Relaxed structures: MgZnO2

In MgZnO2, one O atom in 16 (site 1 of 8) was replaced by N or Se. All runs used one cell of 32 atoms, in which the atoms and the lattice relaxed.

N substituting for O (site 1 of 8) in MgZnO2 (Cm), 1 in 16, spin-polarized, relaxed in PBE:
32
Lattice="1.4404 -3.3151 -5.5124 -1.4545 -3.3274 5.5159 -9.3268 1.6435 -5.5169" pbc="T T T"
Mg -5.845 -1.687 -8.55
Zn -8.843 -1.696 -7.369
O -6.904 -1.71 -6.864
Mg -3.882 -1.718 -5.948
Mg -6.629 -3.346 -5.765
Mg -6.658 -0.032 -5.849
O -4.715 -3.329 -5.203
Zn -9.567 -3.335 -4.59
Zn -9.565 -0.022 -4.609
Zn -1.583 -3.312 -4.357
O -7.636 -3.34 -4.059
O -7.616 -0.022 -4.106
O 0.374 -3.318 -3.853
Zn -4.577 -3.326 -3.205
Zn -4.496 -0.012 -3.241
Mg -7.289 -1.669 -3.026
O -2.624 -3.322 -2.654
O -5.388 -5.003 -2.421
O -5.38 -1.657 -2.42
Mg -2.302 -4.971 -1.594
Mg -2.271 -1.671 -1.604
O -8.36 -1.672 -1.342
O -0.367 -4.978 -1.076
O -0.33 -1.668 -1.093
Mg -5.291 -1.615 -0.434
O -3.398 -4.976 0.078
O -3.352 -1.654 0.07
N -6.125 -3.309 0.355
Zn -3.047 -3.315 1.159
O -1.081 -3.316 1.664
O -4.033 -3.327 2.903
Zn -0.976 -3.317 3.666

Se substituting for O (site 1 of 8) in MgZnO2 (Cm), 1 in 16, relaxed in PBE:
32
Lattice="1.4877 -3.3392 -5.5865 -1.505 -3.359 5.5938 -9.4983 1.6562 -5.5563" pbc="T T T"
Mg -5.933 -1.707 -8.603
O -7.099 -1.761 -6.949
Mg -3.766 -1.823 -6.075
Mg -7.402 -0.018 -5.988
Mg -6.683 -3.381 -5.807
O -4.699 -3.35 -5.278
Zn -9.7 -3.365 -4.612
Zn -1.561 -3.322 -4.388
O -7.756 -3.373 -4.086
O -7.935 -0.031 -4.049
O 0.377 -3.309 -3.906
Zn -4.627 -3.349 -3.248
Mg -7.441 -1.685 -3.003
Zn -4.528 -0.022 -3.007
O -2.626 -3.333 -2.681
O -5.464 -5.02 -2.423
O -5.471 -1.688 -2.427
Zn 0.501 -3.459 -1.925
Mg -2.305 -5.005 -1.618
Mg -2.141 -1.698 -1.602
O -8.638 -1.639 -1.375
O -0.4 -5.014 -1.074
O -0.163 -1.687 -1.056
Mg -5.173 -1.502 -0.495
O -3.38 -5.057 0.064
O -3.276 -1.653 0.063
Se -6.508 -3.307 0.337
Zn -0.352 -1.695 1.017
Zn -3.145 -3.372 1.154
O -1.179 -3.391 1.662
O -4.052 -3.38 2.973
Zn -1.042 -3.264 3.648
